Cubic Mg4NiAg3Sb4 from first principles

This crystal was derived from MgNiSb (F-43m) by replacing 75% of the Ni by Ag in an ordered pattern.

How was it computed?
Structure relaxed by PBEsol in the program VASP. Relaxed separately: the machine-learned potential PET-OMAD-S.

Computing times, on virtual CPUs of a shared Intel Xeon server
Method | k-points | One run
PBEsol (VASP) | 5×5×5 | 1.7 min on 1 CPU
PET-OMAD-S | n/a | under 1 s on 1 CPU
One run is the wall time to compute the 12-atom cell from scratch, at fixed geometry with those k-points, plus any analysis of its bands, orbitals and charges, which differs between methods.

PBEsol: This metal's shear constants change too much with the k-mesh or smearing to give. The properties listed below are for a state with no moment on Ni. The thermal expansion is from quasi-harmonic theory to first order, for the perfect crystal. Against 85 measured crystals, PBEsol's mean coefficient was typically 8% off in insulators and 12% in metals, mostly too low, and one time in ten a quarter off or more. The phonons were computed in supercells, with k-meshes of their own and a smearing of 0.3 eV. The learned potential's expansion is only a rough guide: typically 10% off PBEsol's, and at times a third or more. A metal's electrons add a small part, which the learned potential leaves out. The heat capacity is that of harmonic phonons and any free electrons at the static lattice, with the work of expansion. Against 97 measured crystals, PBEsol's heat capacity was typically 1.5% off, and one time in ten 5% or more.

Where are the atoms?
data_Mg4NiAg3Sb4
_symmetry_space_group_name_H-M 'P-43m'
_symmetry_Int_Tables_number 215
_cell_length_a 6.351
_cell_length_b 6.351
_cell_length_c 6.351
_cell_angle_alpha 90
_cell_angle_beta 90
_cell_angle_gamma 90
loop_
_atom_site_label
_atom_site_fract_x
_atom_site_fract_y
_atom_site_fract_z
Mg1 0.2419 0.2419 0.2419
Ag1 0 0.5 0.5
Ni1 0 0 0
Sb1 0.2385 0.2385 0.7615

What does the calculation predict?
Formation energy (eV/atom): PBEsol gives −0.301
Volume per atom (Å³): PBEsol gives 21.35, PET-OMAD-S gives 21.39
Mean linear thermal expansion coefficient at 300 K (10⁻⁶/K): PBEsol gives 15.3, PET-OMAD-S gives 17.5
Heat capacity at constant pressure at 300 K (J/(K·mol of atoms)): PBEsol gives 24.5, PET-OMAD-S gives 24.6

It has no band gap in PBEsol, and the states at the Fermi level are mainly Sb p and Ni d.

What is known of its stability?
At 0 K, PBEsol finds no imaginary vibration at the zone centre.